Relaxed structures: InAlO3

One point defect at a time was put into InAlO3: In-on-Al antisite (6-fold site); In vacancy (4-fold site). The perfect cell has 30 atoms. Its lattice was held, and the atoms relaxed.

InAlO3 (Cm), relaxed in r2SCAN (VASP):
{"group": "Cm", "cell": {"a": 12.067, "b": 3.135, "c": 5.908, "beta": 95.99}, "sites": [["Al", "2a", 0.3484, 0, 0.658], ["Al", "2a", 0.3948, 0.5, 0.1738], ["In", "2a", 0.0695, 0, 0.8574], ["In", "2a", 0.144, 0.5, 0.3837], ["O", "2a", 0.0039, 0.5, 0.6583], ["O", "2a", 0.1723, 0, 0.1492], ["O", "2a", 0.1941, 0, 0.6266], ["O", "2a", 0.3369, 0.5, 0.4367], ["O", "2a", 0.3622, 0.5, 0.8706], ["O", "2a", 0.4738, 0, 0.1858]]}

A neutral In-on-Al antisite (6-fold site) in InAlO3 (Cm), 30-atom cell, relaxed in r2SCAN (VASP):
30
Lattice="1.0159 -3.1353 -5.8197 6.0192 4.703 0.4121 6.0192 -4.703 0.4121" pbc="T T T"
O 3.03 -3.111 -4.782
Al 5.622 -4.689 -4.472
O 8.951 -1.608 -4.468
Al 5.583 -1.55 -4.48
O 6.532 -6.292 -4.423
O 8.937 -4.687 -4.373
O 6.497 -3.106 -4.253
O 6.59 -0.014 -4.339
Al 11.629 -3.173 -4.045
In 2.315 -1.548 -3.489
O 4.616 -4.852 -3.057
In 8.384 -3.124 -3.051
O 4.589 -1.417 -3.055
In 8.408 -0.033 -3.12
O 10.675 -3.137 -2.569
O 2.732 0.004 -2.027
Al 4.536 0.019 -1.716
O 8.524 1.552 -1.703
In 4.511 -3.138 -1.638
O 8.76 -1.562 -1.635
O 6.383 -0.039 -1.573
O 6.408 3.192 -1.581
O 6.588 -3.143 -1.499
Al 10.568 -1.587 -1.301
In 1.09 -0.036 -0.732
O 4.512 1.578 -0.45
In 7.102 -1.518 -0.362
O 4.432 -1.393 -0.389
In 6.885 1.568 -0.378
O 10.428 -0.187 0.028

A neutral In-on-Al antisite (6-fold site) in InAlO3 (Cm), 30-atom cell, relaxed in PBEsol (VASP):
30
Lattice="1.0167 -3.1367 -5.8272 6.0041 4.7051 0.4092 6.0041 -4.7051 0.4092" pbc="T T T"
O 3.049 -3.114 -4.784
Al 5.599 -4.691 -4.485
Al 5.558 -1.553 -4.496
O 8.955 -1.607 -4.472
O 6.524 -6.294 -4.436
O 8.946 -4.689 -4.382
O 6.578 -0.015 -4.356
O 6.489 -3.108 -4.267
Al 11.591 -3.173 -4.062
In 2.305 -1.547 -3.494
O 4.603 -4.856 -3.055
In 8.356 -3.126 -3.058
O 4.577 -1.418 -3.054
In 8.378 -0.034 -3.123
O 10.649 -3.137 -2.571
O 2.717 0.005 -2.035
Al 4.527 0.022 -1.723
O 8.501 1.555 -1.713
In 4.501 -3.14 -1.645
O 8.727 -1.565 -1.642
O 6.381 -0.036 -1.582
O 6.402 3.192 -1.585
O 6.574 -3.146 -1.504
Al 10.541 -1.59 -1.309
In 1.086 -0.036 -0.722
O 4.495 1.576 -0.462
In 7.075 -1.52 -0.355
O 4.421 -1.393 -0.401
In 6.873 1.569 -0.37
O 10.395 -0.185 0.014

A neutral In vacancy (4-fold site) in InAlO3 (Cm), 30-atom cell, spin-polarized, relaxed in r2SCAN (VASP):
29
Lattice="1.0159 -3.1353 -5.8197 6.0192 4.703 0.4121 6.0192 -4.703 0.4121" pbc="T T T"
O 3.117 -3.178 -4.825
Al 5.781 -1.5 -4.585
Al 5.557 -4.699 -4.45
O 8.893 -4.67 -4.435
O 6.674 0.107 -4.441
O 6.522 -6.272 -4.303
O 6.511 -3.131 -4.323
O 9.146 -1.511 -4.292
Al 11.594 -3.11 -4.048
In 2.499 -1.588 -3.553
In 8.286 -3.163 -3.055
O 4.817 -1.33 -3.069
In 8.358 0.093 -2.979
O 4.657 -4.781 -2.918
O 10.548 -3.12 -2.625
O 2.804 -3.045 -2.061
O 2.688 -0.055 -2.05
O 6.352 0.031 -1.724
Al 4.498 0.091 -1.74
O 8.624 -1.572 -1.643
O 6.287 3.039 -1.643
Al 4.517 -3.259 -1.513
O 6.384 -3.267 -1.412
Al 10.442 -1.609 -1.264
In 1.049 -0.263 -0.725
O 4.395 1.587 -0.504
O 4.539 -1.566 -0.442
In 6.892 -1.5 -0.379
O 10.365 -0.061 0.006

A neutral In vacancy (4-fold site) in InAlO3 (Cm), 30-atom cell, spin-polarized, relaxed in PBEsol (VASP):
29
Lattice="1.0167 -3.1367 -5.8272 6.0041 4.7051 0.4092 6.0041 -4.7051 0.4092" pbc="T T T"
O 3.008 -3.164 -4.801
Al 5.707 -1.556 -4.574
Al 5.513 -4.723 -4.508
O 6.477 -6.282 -4.371
O 8.923 -4.695 -4.388
O 6.535 -3.167 -4.366
O 6.564 0.061 -4.422
O 9.261 -1.525 -4.237
Al 11.507 -3.115 -4.102
In 2.309 -1.589 -3.5
In 8.277 -3.153 -3.027
O 4.754 -1.532 -3.016
In 8.278 0.054 -3.01
O 4.68 -4.709 -2.93
O 10.556 -3.141 -2.603
O 2.686 -0.056 -2.035
Al 4.57 -3.149 -1.651
Al 4.506 0.045 -1.711
O 6.363 0.018 -1.717
O 8.774 1.616 -1.654
O 6.343 3.105 -1.701
O 8.661 -1.548 -1.632
O 6.438 -3.174 -1.437
Al 10.491 -1.612 -1.273
In 0.986 -0.2 -0.736
O 4.497 -1.536 -0.478
O 4.367 1.567 -0.503
In 6.939 -1.429 -0.339
O 10.422 -0.033 -0.059
